Relaxed structures: RuRhAgAl

In RuRhAgAl, every Al atom was replaced by Ti or Cu. Each began in the structure of RuRhAgAl, and the atoms and the lattice relaxed within its symmetry.

RuRhAgAl (F-43m), relaxed in PBEsol (our DFT code):
{"group": "F-43m", "cell": {"a": 6.105}, "sites": [["Ag", "4c", 0.25, 0.25, 0.25], ["Al", "4d", 0.25, 0.25, 0.75], ["Rh", "4a", 0, 0, 0], ["Ru", "4b", 0, 0, 0.5]]}

RuRhAgAl (F-43m), relaxed in LDA (GPAW):
{"group": "F-43m", "cell": {"a": 6.062}, "sites": [["Ag", "4c", 0.25, 0.25, 0.25], ["Al", "4d", 0.25, 0.25, 0.75], ["Rh", "4a", 0, 0, 0], ["Ru", "4b", 0, 0, 0.5]]}

RuRhAgTi (F-43m), unstable to distortion according to a learned potential, relaxed in LDA (GPAW):
{"group": "F-43m", "cell": {"a": 6.112}, "sites": [["Ag", "4c", 0.25, 0.25, 0.25], ["Rh", "4a", 0, 0, 0], ["Ru", "4b", 0, 0, 0.5], ["Ti", "4d", 0.25, 0.25, 0.75]]}

RuRhAgTi (F-43m), unstable to distortion according to a learned potential, relaxed in r2SCAN (our DFT code):
{"group": "F-43m", "cell": {"a": 6.203}, "sites": [["Ag", "4c", 0.25, 0.25, 0.25], ["Rh", "4a", 0, 0, 0], ["Ru", "4b", 0, 0, 0.5], ["Ti", "4d", 0.25, 0.25, 0.75]]}

RuRhAgCu (F-43m), spin-polarized, unstable to distortion according to a learned potential, relaxed in LDA (GPAW) (doubtful):
{"group": "F-43m", "cell": {"a": 5.997}, "sites": [["Ag", "4c", 0.25, 0.25, 0.25], ["Cu", "4d", 0.25, 0.25, 0.75], ["Rh", "4a", 0, 0, 0], ["Ru", "4b", 0, 0, 0.5]]}

RuRhAgCu (F-43m), spin-polarized, unstable to distortion according to a learned potential, relaxed in r2SCAN (our DFT code) (doubtful):
{"group": "F-43m", "cell": {"a": 6.142}, "sites": [["Ag", "4c", 0.25, 0.25, 0.25], ["Cu", "4d", 0.25, 0.25, 0.75], ["Rh", "4a", 0, 0, 0], ["Ru", "4b", 0, 0, 0.5]]}

RuRhAgCu (F-43m), held on the lattice of RuRhAgAl, spin-polarized, relaxed in PBEsol (our DFT code):
{"group": "F-43m", "cell": {"a": 6.105}, "sites": [["Ag", "4c", 0.25, 0.25, 0.25], ["Cu", "4d", 0.25, 0.25, 0.75], ["Rh", "4a", 0, 0, 0], ["Ru", "4b", 0, 0, 0.5]]}

RuRhAgCu (F-43m), held on the lattice of RuRhAgAl, spin-polarized, relaxed in LDA (GPAW) (doubtful):
{"group": "F-43m", "cell": {"a": 6.061}, "sites": [["Ag", "4c", 0.25, 0.25, 0.25], ["Cu", "4d", 0.25, 0.25, 0.75], ["Rh", "4a", 0, 0, 0], ["Ru", "4b", 0, 0, 0.5]]}

RuRhAgCu (F-43m), held on the lattice of RuRhAgAl, spin-polarized, relaxed in r2SCAN (our DFT code) (doubtful):
{"group": "F-43m", "cell": {"a": 6.135}, "sites": [["Ag", "4c", 0.25, 0.25, 0.25], ["Cu", "4d", 0.25, 0.25, 0.75], ["Rh", "4a", 0, 0, 0], ["Ru", "4b", 0, 0, 0.5]]}
